Relaxed structures: InAl3Sb4

In InAl3Sb4, a fraction x of the In atoms was replaced by Ga. Every composition used one cell of 16 atoms with 2 of these sites, and the atoms and the lattice relaxed.

InAl3Sb4 (Cm), relaxed in PBEsol (VASP):
{"group": "Cm", "cell": {"a": 7.621, "b": 4.42, "c": 14.524, "beta": 90.0}, "sites": [["Al", "2a", 0.0003, 0, 0.2501], ["Al", "2a", 0.3328, 0, 0.0051], ["Al", "2a", 0.333, 0, 0.4944], ["In", "2a", 0.0005, 0, 0.752], ["Sb", "2a", 0.3342, 0, 0.1899], ["Sb", "2a", 0.3345, 0, 0.6781], ["Sb", "2a", 0.4989, 0.5, 0.9459], ["Sb", "2a", 0.4991, 0.5, 0.4347]]}

InAl3Sb4 (Cm), relaxed in BEEF-vdW (VASP):
{"group": "Cm", "cell": {"a": 7.742, "b": 4.487, "c": 14.796, "beta": 90.0}, "sites": [["Al", "2a", 0.0004, 0, 0.2503], ["Al", "2a", 0.333, 0, 0.0061], ["Al", "2a", 0.3331, 0, 0.4939], ["In", "2a", 0.0002, 0, 0.752], ["Sb", "2a", 0.334, 0, 0.6767], ["Sb", "2a", 0.3342, 0, 0.1902], ["Sb", "2a", 0.4992, 0.5, 0.9469], ["Sb", "2a", 0.4993, 0.5, 0.4342]]}

InAl3Sb4 (Cm), relaxed in r2SCAN (VASP):
{"group": "Cm", "cell": {"a": 7.648, "b": 4.43, "c": 14.591, "beta": 90.0}, "sites": [["Al", "2a", 0.0002, 0, 0.2503], ["Al", "2a", 0.3331, 0, 0.0054], ["Al", "2a", 0.3333, 0, 0.4945], ["In", "2a", 0.0001, 0, 0.7519], ["Sb", "2a", 0.3339, 0, 0.6777], ["Sb", "2a", 0.3339, 0, 0.1899], ["Sb", "2a", 0.4993, 0.5, 0.946], ["Sb", "2a", 0.4996, 0.5, 0.4346]]}

InGaAl6Sb8 (Cm), relaxed in BEEF-vdW (VASP):
{"group": "Cm", "cell": {"a": 30.292, "b": 4.451, "c": 7.686, "beta": 104.68}, "sites": [["Al", "2a", 0.001, 0, 0.3371], ["Al", "2a", 0.0019, 0.5, 0.8322], ["Al", "2a", 0.1244, 0, 0.1248], ["Al", "2a", 0.1258, 0.5, 0.626], ["Al", "2a", 0.2482, 0, 0.5791], ["Al", "2a", 0.249, 0.5, 0.0846], ["Ga", "2a", 0.3751, 0, 0.3748], ["In", "2a", 0.376, 0.5, 0.8762], ["Sb", "2a", 0.0942, 0, 0.43], ["Sb", "2a", 0.0945, 0.5, 0.9268], ["Sb", "2a", 0.2172, 0, 0.2159], ["Sb", "2a", 0.2187, 0.5, 0.7191], ["Sb", "2a", 0.3403, 0, 0.6614], ["Sb", "2a", 0.3419, 0.5, 0.1875], ["Sb", "2a", 0.4686, 0, 0.4681], ["Sb", "2a", 0.4735, 0.5, 0.9732]]}

InGaAl6Sb8 (Cm), relaxed in r2SCAN (VASP):
{"group": "Cm", "cell": {"a": 29.884, "b": 4.393, "c": 7.593, "beta": 104.7}, "sites": [["Al", "2a", 0.0007, 0, 0.3369], ["Al", "2a", 0.0015, 0.5, 0.8319], ["Al", "2a", 0.1244, 0, 0.1246], ["Al", "2a", 0.1258, 0.5, 0.6259], ["Al", "2a", 0.2485, 0, 0.5792], ["Al", "2a", 0.2493, 0.5, 0.0847], ["Ga", "2a", 0.3752, 0, 0.3753], ["In", "2a", 0.3759, 0.5, 0.8765], ["Sb", "2a", 0.094, 0, 0.4296], ["Sb", "2a", 0.0943, 0.5, 0.9264], ["Sb", "2a", 0.2173, 0, 0.2159], ["Sb", "2a", 0.2189, 0.5, 0.7192], ["Sb", "2a", 0.3408, 0, 0.6618], ["Sb", "2a", 0.3424, 0.5, 0.1885], ["Sb", "2a", 0.4682, 0, 0.4677], ["Sb", "2a", 0.4731, 0.5, 0.973]]}

GaAl3Sb4 (Cm), relaxed in PBEsol (VASP):
{"group": "Cm", "cell": {"a": 7.5, "b": 4.352, "c": 14.286, "beta": 90.0}, "sites": [["Al", "2a", 0.0004, 0, 0.2502], ["Al", "2a", 0.333, 0, 0.9993], ["Al", "2a", 0.3332, 0, 0.5008], ["Ga", "2a", 0.0001, 0, 0.7505], ["Sb", "2a", 0.3341, 0, 0.6884], ["Sb", "2a", 0.3344, 0, 0.1869], ["Sb", "2a", 0.499, 0.5, 0.9364], ["Sb", "2a", 0.4992, 0.5, 0.4376]]}

GaAl3Sb4 (Cm), relaxed in BEEF-vdW (VASP):
{"group": "Cm", "cell": {"a": 7.619, "b": 4.417, "c": 14.531, "beta": 90.0}, "sites": [["Al", "2a", 0.0004, 0, 0.2503], ["Al", "2a", 0.3333, 0, 0.0001], ["Al", "2a", 0.3335, 0, 0.5001], ["Ga", "2a", 0.4994, 0.5, 0.7506], ["Sb", "2a", 0.3333, 0, 0.6871], ["Sb", "2a", 0.3342, 0, 0.1872], ["Sb", "2a", 0.4994, 0.5, 0.9376], ["Sb", "2a", 0.4997, 0.5, 0.4372]]}

GaAl3Sb4 (Cm), relaxed in r2SCAN (VASP):
{"group": "Cm", "cell": {"a": 7.524, "b": 4.359, "c": 14.339, "beta": 90.0}, "sites": [["Al", "2a", 0.0002, 0, 0.2503], ["Al", "2a", 0.3331, 0, 0.9995], ["Al", "2a", 0.3331, 0, 0.5007], ["Ga", "2a", 0.0002, 0, 0.7506], ["Sb", "2a", 0.3339, 0, 0.6881], ["Sb", "2a", 0.334, 0, 0.1869], ["Sb", "2a", 0.4993, 0.5, 0.9366], ["Sb", "2a", 0.4994, 0.5, 0.4375]]}
